Relaxed structures: Ti3Ge3S2O2

In Ti3Ge3S2O2, every Ge atom was replaced by Si, Sn or Pb. Each began in the structure of Ti3Ge3S2O2, and the atoms and the lattice relaxed within its symmetry.

Ti3Sn3S2O2 (C2), held on the lattice of Ti3Ge3S2O2, relaxed in PBE (VASP):
{"group": "C2", "cell": {"a": 9.752, "b": 6.462, "c": 5.607, "beta": 116.95}, "sites": [["O", "4c", 0.1046, 0.5163, 0.7385], ["S", "4c", 0.1612, 0.7439, 0.269], ["Sn", "2b", 0, 0.0414, 0.5], ["Sn", "4c", 0.246, 0.2903, 0.0918], ["Ti", "2a", 0, 0.0167, 0], ["Ti", "4c", 0.108, 0.4205, 0.41]]}
